Relaxed structures: MoVSn2Se8

Biaxial strain was applied to MoVSn2Se8 in the (001) plane. Positive strain is tensile. Indices refer to the conventional cell of the ordered crystal (Pm). The atoms and the rest of the lattice relaxed, so that the only stress is the imposed one.

MoVSn2Se8 (Pm), -0.8% biaxial strain in the (001) plane, relaxed in rev-vdW-DF2 (VASP):
{"group": "Pm", "cell": {"a": 8.758, "b": 3.515, "c": 9.026, "beta": 91.8}, "sites": [["Mo", "1a", 0.5279, 0, 0.4647], ["Se", "1a", 0.2354, 0, 0.5191], ["Se", "1a", 0.2982, 0, 0.9733], ["Se", "1a", 0.689, 0, 0.0785], ["Se", "1a", 0.8135, 0, 0.4618], ["Se", "1b", 0.0124, 0.5, 0.2312], ["Se", "1b", 0.442, 0.5, 0.2768], ["Se", "1b", 0.5619, 0.5, 0.6786], ["Se", "1b", 0.9503, 0.5, 0.7778], ["Sn", "1a", 0.9858, 0, 0.0036], ["Sn", "1b", 0.2616, 0.5, 0.7494], ["V", "1b", 0.7218, 0.5, 0.2851]]}

MoVSn2Se8 (Pm), +0.8% biaxial strain in the (001) plane, relaxed in rev-vdW-DF2 (VASP):
{"group": "Pm", "cell": {"a": 8.85, "b": 3.572, "c": 8.899, "beta": 91.85}, "sites": [["Mo", "1a", 0.4658, 0, 0.5298], ["Se", "1a", 0.0745, 0, 0.6901], ["Se", "1a", 0.463, 0, 0.8105], ["Se", "1a", 0.5181, 0, 0.2401], ["Se", "1a", 0.9766, 0, 0.2933], ["Se", "1b", 0.232, 0.5, 0.008], ["Se", "1b", 0.2764, 0.5, 0.4459], ["Se", "1b", 0.6828, 0.5, 0.5605], ["Se", "1b", 0.7739, 0.5, 0.9544], ["Sn", "1a", 0.0023, 0, 0.9835], ["Sn", "1b", 0.75, 0.5, 0.2629], ["V", "1b", 0.2846, 0.5, 0.7212]]}

MoVSn2Se8 (Pm), +1.6% biaxial strain in the (001) plane, relaxed in rev-vdW-DF2 (VASP):
{"group": "Pm", "cell": {"a": 8.752, "b": 3.6, "c": 8.97, "beta": 91.92}, "sites": [["Mo", "1a", 0.4663, 0, 0.5307], ["Se", "1a", 0.0722, 0, 0.6909], ["Se", "1a", 0.4641, 0, 0.8088], ["Se", "1a", 0.5171, 0, 0.2421], ["Se", "1a", 0.9783, 0, 0.291], ["Se", "1b", 0.233, 0.5, 0.0061], ["Se", "1b", 0.2757, 0.5, 0.4479], ["Se", "1b", 0.6852, 0.5, 0.5595], ["Se", "1b", 0.772, 0.5, 0.9563], ["Sn", "1a", 0.002, 0, 0.9827], ["Sn", "1b", 0.7499, 0.5, 0.2632], ["V", "1b", 0.2842, 0.5, 0.721]]}

MoVSn2Se8 (Pm), +1.6% biaxial strain in the (001) plane, other dimensions held, relaxed in rev-vdW-DF2 (VASP):
{"group": "Pm", "cell": {"a": 8.938, "b": 3.6, "c": 8.97, "beta": 91.87}, "sites": [["Mo", "1a", 0.4655, 0, 0.5296], ["Se", "1a", 0.0771, 0, 0.6915], ["Se", "1a", 0.4612, 0, 0.8085], ["Se", "1a", 0.5193, 0, 0.2416], ["Se", "1a", 0.9739, 0, 0.2923], ["Se", "1b", 0.231, 0.5, 0.0066], ["Se", "1b", 0.2781, 0.5, 0.4476], ["Se", "1b", 0.6797, 0.5, 0.5591], ["Se", "1b", 0.7769, 0.5, 0.9555], ["Sn", "1a", 0.0032, 0, 0.984], ["Sn", "1b", 0.7493, 0.5, 0.2625], ["V", "1b", 0.2847, 0.5, 0.7212]]}
